Relaxed structures: Rb2Sb2Al2O7

In Rb2Sb2Al2O7, one O atom in 14 (5-fold site) was replaced by F or Cl. All runs used one cell of 26 atoms, in which the atoms and the lattice relaxed.

Rb2Sb2Al2O7 (P-3m1), relaxed in HSE06 (VASP):
{"group": "P-3m1", "cell": {"a": 5.693, "c": 8.507}, "sites": [["Al", "2c", 0, 0, 0.2013], ["O", "1a", 0, 0, 0], ["O", "6i", 0.1676, 0.3352, 0.7231], ["Rb", "2d", "1/3", "2/3", 0.4073], ["Sb", "2d", "1/3", "2/3", 0.8484]]}

F substituting for O (5-fold site) in Rb2Sb2Al2O7 (P-3m1), 1 in 14, spin-polarized, relaxed in HSE06 (VASP):
26
Lattice="5.7235 -0.0101 0.0405 -2.8705 4.9517 -0.0405 0.1192 -0.0688 16.7813" pbc="T T T"
O -2.869 4.951 -0.018
Sb 2.862 1.642 1.324
Al 5.718 -0.007 1.774
O 1.43 0.832 2.377
O 4.276 0.826 2.403
O 2.847 3.287 2.377
Rb -0.025 3.309 3.475
Rb 2.834 1.658 5.038
F -1.733 4.295 5.659
O -0.12 1.746 6.117
O 1.281 4.172 6.117
Al 5.605 0.058 6.676
Sb 0.351 3.092 7.469
O -2.783 4.901 8.279
Sb 3.041 1.539 9.606
Al -2.721 4.865 10
O 1.598 0.733 10.65
O 3.017 3.191 10.65
O 4.441 0.731 10.73
Rb 0.15 3.208 11.758
Rb 3.005 1.559 13.359
O 0.135 1.578 14.445
O -1.293 4.041 14.427
O 1.554 4.036 14.445
Al -2.736 4.874 15.051
Sb 0.123 3.223 15.497

F substituting for O (5-fold site) in Rb2Sb2Al2O7 (P-3m1), 1 in 14, spin-polarized, relaxed in PBEsol (Quantum ESPRESSO):
26
Lattice="5.7098 -0.0071 0.0407 -2.8611 4.9413 -0.0407 0.1214 -0.0701 16.5069" pbc="T T T"
O 5.709 -0.006 0.064
Sb 2.864 1.636 1.309
Al 5.709 -0.007 1.783
O 1.436 0.83 2.393
O 4.268 0.825 2.426
O 2.848 3.275 2.393
Rb -0.018 3.3 3.412
Rb 2.829 1.656 4.964
F -1.698 4.27 5.529
O -0.118 1.751 5.969
O 1.274 4.161 5.969
Al 5.599 0.057 6.531
Sb 0.364 3.079 7.355
O -2.767 4.887 8.141
Sb 3.029 1.54 9.438
Al -2.714 4.856 9.87
O 1.597 0.737 10.524
O 3.009 3.182 10.524
O 4.423 0.736 10.602
Rb 0.146 3.205 11.555
Rb 2.993 1.561 13.13
O -1.29 4.034 14.134
O 0.13 1.583 14.156
O 1.543 4.031 14.156
Al -2.732 4.867 14.769
Sb 0.118 3.221 15.239

F substituting for O (5-fold site) in Rb2Sb2Al2O7 (P-3m1), 1 in 14, spin-polarized, relaxed in r2SCAN (VASP):
26
Lattice="5.7132 -0.0083 0.0416 -2.8638 4.9436 -0.0416 0.124 -0.0716 16.5298" pbc="T T T"
O 5.711 -0.007 0.065
Sb 2.861 1.638 1.305
Al 5.71 -0.006 1.776
O 1.432 0.832 2.37
O 4.268 0.826 2.402
O 2.845 3.279 2.37
Rb -0.023 3.304 3.42
Rb 2.822 1.661 4.969
F -1.726 4.287 5.524
O -0.122 1.749 6.007
O 1.274 4.166 6.007
Al 5.6 0.057 6.552
Sb 0.342 3.093 7.37
O -2.747 4.876 8.148
Sb 3.038 1.536 9.456
Al -2.704 4.851 9.87
O 1.605 0.73 10.52
O 3.02 3.18 10.52
O 4.439 0.727 10.588
Rb 0.154 3.201 11.584
Rb 3 1.558 13.152
O 0.135 1.579 14.201
O -1.287 4.033 14.182
O 1.55 4.029 14.201
Al -2.73 4.866 14.799
Sb 0.124 3.219 15.267

Cl substituting for O (5-fold site) in Rb2Sb2Al2O7 (P-3m1), 1 in 14, spin-polarized, relaxed in HSE06 (VASP):
26
Lattice="5.7428 -0.0044 -0.0326 -2.8752 4.9712 0.0326 -0.0951 0.0549 17.3189" pbc="T T T"
Sb 3.034 1.559 1.178
Al -2.723 4.883 1.653
O 1.606 0.741 2.235
O 4.458 0.738 2.248
O 3.029 3.205 2.235
Rb 0.163 3.217 3.379
Rb 3.013 1.572 4.922
Cl -2.238 4.603 5.417
O -0.575 2.004 6.757
O 0.845 4.463 6.757
Al 5.214 0.301 7.129
Sb 0.029 3.294 8.09
O -2.889 4.979 8.778
Sb 2.85 1.666 10.013
Al -2.885 4.977 10.507
O 1.436 0.835 11.09
O 4.294 0.832 11.074
O 2.862 3.305 11.09
Rb -0.001 3.312 12.189
Rb 2.882 1.647 13.751
O 0.015 1.655 14.889
O -1.417 4.129 14.908
O 1.442 4.126 14.889
Al -2.856 4.96 15.549
Sb 0.019 3.3 15.943
O -2.85 4.957 17.263

Cl substituting for O (5-fold site) in Rb2Sb2Al2O7 (P-3m1), 1 in 14, spin-polarized, relaxed in PBEsol (Quantum ESPRESSO):
26
Lattice="5.7241 0.0003 -0.0053 -2.8618 4.9574 0.0053 -0.0155 0.009 16.9415" pbc="T T T"
Sb 3.047 1.546 1.17
Al -2.705 4.867 1.642
O 1.615 0.738 2.251
O 4.445 0.739 2.305
O 3.031 3.19 2.251
Rb 0.165 3.21 3.336
Rb 2.979 1.585 4.861
Cl -2.273 4.617 5.159
O -0.591 2.017 6.625
O 0.82 4.461 6.625
Al 5.216 0.294 6.972
Sb 0.098 3.248 7.993
O -2.716 4.873 8.509
Sb 2.905 1.628 9.757
Al -2.783 4.912 10.252
O 4.353 0.792 10.843
O 1.512 0.796 10.884
O 2.929 3.25 10.884
Rb 0.072 3.264 11.896
Rb 2.942 1.607 13.433
O 0.081 1.617 14.497
O -1.339 4.078 14.499
O 1.502 4.079 14.497
Al -2.78 4.91 15.144
Sb 0.082 3.258 15.58
O -2.779 4.909 16.866

Cl substituting for O (5-fold site) in Rb2Sb2Al2O7 (P-3m1), 1 in 14, spin-polarized, relaxed in r2SCAN (VASP):
26
Lattice="5.7322 -0.0022 -0.0318 -2.868 4.9631 0.0318 -0.094 0.0543 17.0364" pbc="T T T"
Sb 3.034 1.555 1.158
Al -2.713 4.874 1.655
O 1.61 0.741 2.229
O 4.45 0.738 2.248
O 3.028 3.196 2.229
Rb 0.169 3.21 3.393
Rb 2.983 1.585 4.827
Cl -2.263 4.614 5.264
O -0.588 2.016 6.629
O 0.824 4.462 6.629
Al 5.196 0.307 6.983
Sb 0.035 3.287 7.978
O -2.861 4.959 8.62
Sb 2.848 1.663 9.837
Al -2.868 4.963 10.351
O 1.443 0.832 10.93
O 4.292 0.829 10.909
O 2.865 3.295 10.93
Rb 0.006 3.304 11.998
Rb 2.882 1.643 13.523
O 0.02 1.653 14.614
O -1.405 4.119 14.635
O 1.442 4.117 14.614
Al -2.845 4.95 15.268
Sb 0.026 3.292 15.685
O -2.844 4.949 16.981
